Relaxed structures: TiIr5

Superlattices of TiIr5 and TaIr5 were built with (100) interfaces. Each has n planes of Ti and then n of Ta, and n was varied. Each stands free: its atoms and lattice relaxed, so the two kinds of layer share one in-plane lattice. The two pure crystals are given unstrained, in the same structure.

TiIr5 (Cmmm), relaxed in PBEsol (GPAW):
{"group": "Cmmm", "cell": {"a": 3.824, "b": 11.55, "c": 3.824}, "sites": [["Ir", "2c", 0, 0.5, 0.5], ["Ir", "4i", 0, 0.3355, 0], ["Ir", "4j", 0, 0.1675, 0.5], ["Ti", "2a", 0, 0, 0]]}

TaTiIr10 (Pmmm), 1 + 1 superlattice, relaxed in PBEsol (GPAW):
{"group": "Pmmm", "cell": {"a": 3.847, "b": 3.848, "c": 11.573}, "sites": [["Ir", "1f", 0.5, 0.5, 0], ["Ir", "1g", 0, 0.5, 0.5], ["Ir", "2q", 0, 0, 0.3386], ["Ir", "2r", 0, 0.5, 0.169], ["Ir", "2s", 0.5, 0, 0.1654], ["Ir", "2t", 0.5, 0.5, 0.3325], ["Ta", "1a", 0, 0, 0], ["Ti", "1d", 0.5, 0, 0.5]]}

TaTiIr10 (Pmma), 2 + 2 superlattice, relaxed in PBEsol (GPAW):
{"group": "Pmma", "cell": {"a": 11.579, "b": 3.848, "c": 7.69}, "sites": [["Ir", "2f", 0.25, 0.5, 0.3773], ["Ir", "2f", 0.25, 0.5, 0.8726], ["Ir", "4i", 0.0862, 0, 0.3766], ["Ir", "4i", 0.0869, 0, 0.8732], ["Ir", "4j", 0.0815, 0.5, 0.1249], ["Ir", "4j", 0.0819, 0.5, 0.625], ["Ta", "2e", 0.25, 0, 0.125], ["Ti", "2e", 0.25, 0, 0.625]]}

TaIr5 (Cmmm), relaxed in PBEsol (GPAW):
{"group": "Cmmm", "cell": {"a": 3.87, "b": 11.596, "c": 3.871}, "sites": [["Ir", "2c", 0, 0.5, 0.5], ["Ir", "4i", 0, 0.3372, 0], ["Ir", "4j", 0, 0.1686, 0.5], ["Ta", "2a", 0, 0, 0]]}
